Relaxed structures: ZnS

The amount of Au in ZnS was varied, by putting it in place of one Zn atom in cells of 36, 16 and 8 atoms. In each cell the atoms and the lattice relaxed.

Au substituting for Zn in ZnS (P63mc), 5.56% Au, spin-polarized, relaxed in PBEsol (VASP):
{"group": "R3m", "cell": {"a": 11.347, "c": 18.763}, "sites": [["Au", "3a", 0, 0, 0.894], ["S", "3a", 0, 0, 0.0219], ["S", "3a", 0, 0, 0.347], ["S", "3a", 0, 0, 0.6794], ["S", "9b", 0.2189, 0.4377, 0.5102], ["S", "9b", 0.2216, 0.4432, 0.8486], ["S", "9b", 0.2222, 0.4443, 0.1797], ["S", "18c", 0.0014, 0.3345, 0.6796], ["Zn", "3a", 0, 0, 0.2226], ["Zn", "3a", 0, 0, 0.5552], ["Zn", "9b", 0.2215, 0.443, 0.7248], ["Zn", "9b", 0.2216, 0.4432, 0.3872], ["Zn", "9b", 0.222, 0.4439, 0.0554], ["Zn", "18c", 0.0013, 0.3335, 0.5558]]}

Au substituting for Zn in ZnS (P63mc), 12.5% Au, relaxed in PBEsol (VASP):
16
Lattice="1.8935 3.2745 -6.2965 -1.889 -3.277 -6.2965 -7.5696 0.0027 0.0027" pbc="T T T"
S -1.901 -1.108 -10.262
S -5.667 -1.096 -10.115
Zn -1.878 1.084 -9.494
Zn -5.686 1.102 -9.434
S -1.828 1.055 -7.171
S -3.779 -2.186 -7.062
S -7.576 -2.128 -7.117
S -5.728 1.073 -7.117
Zn -5.684 -1.086 -6.287
Zn -1.887 -1.08 -6.292
Zn -0.008 2.174 -6.292
Au -3.756 2.168 -6.227
S -1.885 -1.074 -3.966
S -5.682 -1.087 -3.947
Zn -5.691 1.099 -3.137
Zn -1.883 1.087 -3.1

Au substituting for Zn in ZnS (P63mc), 25% Au, relaxed in PBEsol (VASP):
8
Lattice="-1.8981 -3.2875 0 3.7961 0 0 0 0 12.697" pbc="T T T"
Au 1.898 -1.096 0.025
S 1.898 -1.096 2.479
Zn 0 -2.192 3.248
S 0 -2.192 5.594
Zn 1.898 -1.096 6.351
S 1.898 -1.096 8.691
Zn 0 -2.192 9.449
S 0 -2.192 11.778
